Triclinic BaSrIrBiO6 from first principles

BaSrIrBiO6 was built from Ba2IrBiO6 (P-1) by replacing 50% of the Ba by Sr in an ordered pattern.

Method
We optimised the atoms and lattice with plane-wave PBEsol. For comparison we relaxed it with the machine-learned potential MACE-MPA-0 and r2SCAN.

Computing times, on virtual CPUs of a shared AMD EPYC server
Method | k-points | One run
PBEsol | 7×7×6 | 5.6 min on 1 CPU
r2SCAN | 7×7×6 | 2.9 min on 2 CPUs
HSE06 | 7×7×6 | 2.9 min on 12 CPUs
HSEsol | 7×7×6 | 3.3 min on 12 CPUs
MACE-MPA-0 | n/a | under 1 s on 1 CPU
One run is the wall time to compute the 10-atom cell from scratch, at fixed geometry with those k-points, plus any analysis of its bands, orbitals and charges, which differs between methods.

PBEsol often misses the gap of magnetic compounds like this one. Bulk BaSrIrBiO6 was computed with parallel spins. At its relaxed geometry under PBEsol, the lower of two antiparallel starts ends within 15 meV per magnetic atom, so the true order is left open.

Properties
Property | PBEsol | MACE-MPA-0 | r2SCAN
Formation energy (eV/atom) | −1.790 | −1.877 | −1.888
Spin moment per atom (μB) | 0.16 | n/a | 0.20
Volume per atom (Å³) | 14.58 | 15.25 | 14.83
Bulk modulus (GPa) | 129 | 117 | 135

It has no band gap in PBEsol, and the states at the Fermi level are mainly Ir d and O p.

Stability
At 0 K, PBEsol finds no imaginary vibration at the zone centre, though MACE-MPA-0 finds it unstable, with imaginary vibration in a supercell of 80 atoms (down to 40i cm⁻¹). Its PBEsol energy of mixing from Ba2IrBiO6 and Sr2IrBiO6 in the P-1 structure is +8 meV/atom.

Structure
The crystal is triclinic, P1 (No. 1), with a = 5.816 Å, b = 5.861 Å, c = 5.902 Å, α = 90.3°, β = 118.6°, γ = 119.5°. Its sites are O (0.464, 0.697, 0.686), (0.536, 0.317, 0.300), (0.961, 0.198, 0.655), (0.999, 0.787, 0.324), (0.963, 0.306, 0.199), (0.078, 0.712, 0.821); Sr (0.501, 0.739, 0.270); Ba (0.496, 0.248, 0.742); Ir (0.000, 0.500, 0.500); Bi (0.000, 0.997, 0.002).